Relaxed structures: GaN

One point defect at a time was put into GaN: N vacancy; H interstitial. The perfect cell has 32 atoms. Its lattice was held, and the atoms relaxed.

A neutral H interstitial in GaN (F-43m), 32-atom cell, relaxed in PBE:
33
Lattice="4.5476 4.5476 4.5476 4.5476 4.5476 -4.5476 -4.5476 4.5476 4.5476" pbc="T T T"
Ga 2.297 4.53 -2.256
Ga 4.51 6.859 -2.13
N 1.167 3.388 -1.115
N 3.422 5.649 -1.091
N 1.172 7.913 -1.126
N 5.719 7.947 -1.091
Ga 0.025 4.527 0.025
Ga 2.287 6.79 0.034
Ga 4.58 9.082 0.034
H 0.44 1.835 0.44
N 1.043 1.231 1.043
N -1.115 3.388 1.167
N 1.158 5.656 1.158
N -1.126 7.913 1.172
N 3.422 7.947 1.152
N 5.713 10.211 1.158
Ga -2.256 4.53 2.297
Ga 2.291 4.525 2.291
Ga 0.034 6.79 2.287
Ga 4.573 6.796 2.294
Ga 2.343 9.027 2.343
Ga 4.58 11.335 2.287
N -1.091 5.649 3.422
N 3.433 5.654 3.433
N 1.152 7.947 3.422
N 3.422 10.217 3.422
Ga -2.13 6.859 4.51
Ga 4.51 13.499 4.51
Ga 2.294 6.796 4.573
Ga 0.034 9.082 4.58
Ga 2.287 11.335 4.58
N -1.091 7.947 5.719
N 1.158 10.211 5.713
